Monoclinic SnPbBr4 from first principles

This crystal was modelled from PbI2 (P-3m1) by replacing 50% of the Pb by Sn in an ordered pattern, then replacing I by Br.

Quantum ESPRESSO relaxed the cell in rev-vdW-DF2, with GBRV 1.5 ultrasoft PBE pseudopotentials, cutoffs of 60 Ry for the orbitals and 480 Ry for the density, and Gaussian smearing of 0.02 eV. That geometry also served for the hybrid PBE0 (PySCF) and r2SCAN (GPAW).

Computing times, on virtual CPUs of a shared server
Method | k-points | One run
rev-vdW-DF2 (Quantum ESPRESSO) | 4×6×3 | 2.2 min on 8 CPUs
r2SCAN (GPAW) | 4×6×3 | not given
PBE0 (PySCF) | 2×3×2 | not given
One run is the wall time to compute the 6-atom cell from scratch, at fixed geometry with those k-points, plus any analysis of its bands, orbitals and charges, which differs between methods.

Spin-orbit coupling is left out of the properties listed below, though the crystal holds Pb. The formation energy's elemental references include the Br2 molecule.

Property | Method and value
Band gap (eV) | rev-vdW-DF2 gives 1.96, PBE0 gives 3.48, r2SCAN gives 2.32
Formation energy (eV/atom) | rev-vdW-DF2 gives −1.072
Volume per atom (Å³) | rev-vdW-DF2 gives 34.87
Harmonic-mean electron mass (m_e) | rev-vdW-DF2 gives 0.390, r2SCAN gives 0.415
Harmonic-mean hole mass (m_e) | rev-vdW-DF2 gives 0.93, r2SCAN gives 0.98

In rev-vdW-DF2 the gap is indirect; the valence edge is mainly Br p and Sn s; the conduction edge is mainly Pb p and Sn p.

The crystal is monoclinic (P2/m). Its primitive cell in POSCAR format:
SnPbBr4
1.0
0.0003 0.0002 -6.3182
-2.1863 3.7868 0
6.5578 3.7862 -0.0003
Br Sn Pb
4 1 1
Direct
0.2686 0 0.3295
0.2655 0.5 0.8372
0.7345 0.5 0.1628
0.7314 0 0.6705
0 0 0
0 0.5 0.5

Sn has 6 Br at 3.02 Å; Pb has 6 Br at 3.05 to 3.06 Å.